Relaxed structures: AgHS

In AgHS, every Ag atom was replaced by Na, K or Cu. Each began in the structure of AgHS, and the atoms and the lattice relaxed within its symmetry.

AgHS (Aem2), relaxed in r2SCAN+D3(BJ) (VASP):
{"group": "Aem2", "cell": {"a": 5.604, "b": 6.462, "c": 5.992}, "sites": [["Ag", "4a", 0, 0, 0.4972], ["H", "4c", 0.3931, 0.25, 0.1846], ["S", "4c", 0.3081, 0.25, 0.9733]]}

AgHS (Aem2), relaxed in rev-vdW-DF2 (VASP):
{"group": "Aem2", "cell": {"a": 5.554, "b": 6.563, "c": 6.08}, "sites": [["Ag", "4a", 0, 0, 0.4968], ["H", "4c", 0.3939, 0.25, 0.1846], ["S", "4c", 0.309, 0.25, 0.9737]]}

NaHS (Cmme), unstable to distortion according to a learned potential, relaxed in r2SCAN+D3(BJ) (VASP):
{"group": "Cmme", "cell": {"a": 7.451, "b": 7.456, "c": 3.934}, "sites": [["H", "4g", 0, 0.25, 0.5822], ["Na", "4a", 0.25, 0, 0], ["S", "4g", 0, 0.25, 0.2422]]}

NaHS (started in Cmme), unstable to distortion according to a learned potential, relaxed in rev-vdW-DF2 (VASP) (doubtful: it relaxed to a cell whose proportions differ from the given one's by over 8%):
{"group": "P4/nmm", "origin": 2, "cell": {"a": 5.333, "c": 4.009}, "sites": [["H", "2c", 0.25, 0.25, 0.5709], ["Na", "2a", 0.25, 0.75, 0], ["S", "2c", 0.25, 0.25, 0.234]]}

KHS (Pmm2), unstable to distortion according to a learned potential, relaxed in r2SCAN+D3(BJ) (VASP):
{"group": "Pmm2", "cell": {"a": 4.083, "b": 4.088, "c": 3.649}, "sites": [["H", "1d", 0.5, 0.5, 0.8263], ["K", "1a", 0, 0, 0.6695], ["S", "1d", 0.5, 0.5, 0.194]]}

KHS (started in Pmm2), unstable to distortion according to a learned potential, relaxed in rev-vdW-DF2 (VASP):
{"group": "P4mm", "cell": {"a": 4.108, "c": 3.667}, "sites": [["H", "1b", 0.5, 0.5, 0.1726], ["K", "1a", 0, 0, 0.3346], ["S", "1b", 0.5, 0.5, 0.8031]]}

CuHS (Aem2), relaxed in r2SCAN+D3(BJ) (VASP):
{"group": "Aem2", "cell": {"a": 5.976, "b": 5.375, "c": 5.601}, "sites": [["Cu", "4a", 0, 0, 0.4914], ["H", "4c", 0.3624, 0.25, 0.1948], ["S", "4c", 0.2828, 0.25, 0.9689]]}

CuHS (Aem2), relaxed in rev-vdW-DF2 (VASP):
{"group": "Aem2", "cell": {"a": 5.973, "b": 5.442, "c": 5.7}, "sites": [["Cu", "4a", 0, 0, 0.492], ["H", "4c", 0.3636, 0.25, 0.1939], ["S", "4c", 0.2845, 0.25, 0.9691]]}

NaHS (Aem2), held on the lattice of AgHS, relaxed in r2SCAN+D3(BJ) (VASP):
{"group": "Aem2", "cell": {"a": 5.589, "b": 6.48, "c": 5.992}, "sites": [["H", "4c", 0.4498, 0.25, 0.0634], ["Na", "4a", 0, 0, 0.1748], ["S", "4c", 0.2673, 0.25, 0.917]]}

NaHS (Aem2), held on the lattice of AgHS, relaxed in rev-vdW-DF2 (VASP):
{"group": "Aem2", "cell": {"a": 5.55, "b": 6.569, "c": 6.08}, "sites": [["H", "4c", 0.4509, 0.25, 0.0663], ["Na", "4a", 0, 0, 0.1717], ["S", "4c", 0.2684, 0.25, 0.9171]]}
